Crystal record: NaLiTa2O4 (P-3m1)

This crystal was built from NaLiNb2O4 (P-3m1; itself made from LiNbO2 by substitution) by replacing Nb by Ta.

We optimised the atoms and lattice with plane-wave PBE in VASP, keeping the symmetry. We then ran G0W0@PBE (VASP) and r2SCAN (Quantum ESPRESSO) on the result. For comparison we relaxed it with the machine-learned potential PET-MAD-S 1.6.

Computing times, on virtual CPUs of a shared server
Method | k-points | One run
PBE (VASP) | 10×10×2 | not given
r2SCAN (Quantum ESPRESSO) | 10×10×2 | 4.9 min on 4 CPUs
HSE06 (VASP) | 6×6×1 | not given
G0W0@PBE (VASP) | 5×5×1 | not given
PET-MAD-S 1.6 | n/a | under 1 s on 1 CPU
One run is the wall time to compute the 8-atom cell from scratch, at fixed geometry with those k-points, plus any analysis of its bands, orbitals and charges, which differs between methods.

The G0W0@PBE gap is rough, as its k-mesh is coarse.

Property | Method and value
Band gap (eV) | PBE gives 1.61, G0W0@PBE gives 2.39, r2SCAN gives 1.82
Formation energy (eV/atom) | PBE gives −2.297
Volume per atom (Å³) | PBE gives 10.45, PET-MAD-S 1.6 gives 10.17
Mean static permittivity | PBE gives 13.0
Bulk modulus (GPa) | PBE gives 158, PET-MAD-S 1.6 gives 146
Harmonic-mean hole mass (m_e) | PBE gives 0.68
Mean electronic permittivity | PBE gives 7.55
Shear modulus (GPa) | PBE gives 104, PET-MAD-S 1.6 gives 107

In PBE the gap is nearly direct; the valence edge is mainly Ta d and O p; the conduction edge is mainly Ta d, Ta s and O s.

At 0 K, PBE finds no imaginary vibration at the zone centre.

data_NaLiTa2O4
_symmetry_space_group_name_H-M 'P-3m1'
_symmetry_Int_Tables_number 164
_cell_length_a 2.941
_cell_length_b 2.941
_cell_length_c 11.16
_cell_angle_alpha 90
_cell_angle_beta 90
_cell_angle_gamma 120
loop_
_atom_site_label
_atom_site_fract_x
_atom_site_fract_y
_atom_site_fract_z
Li1 0 0 0.5
O1 0.3333 0.6667 0.1443
O2 0.3333 0.6667 0.3834
Na1 0 0 0
Ta1 0.6667 0.3333 0.2636

Na has 6 O at 2.34 Å; Li has 6 O at 2.14 Å; Ta has 6 O at 2.16 Å.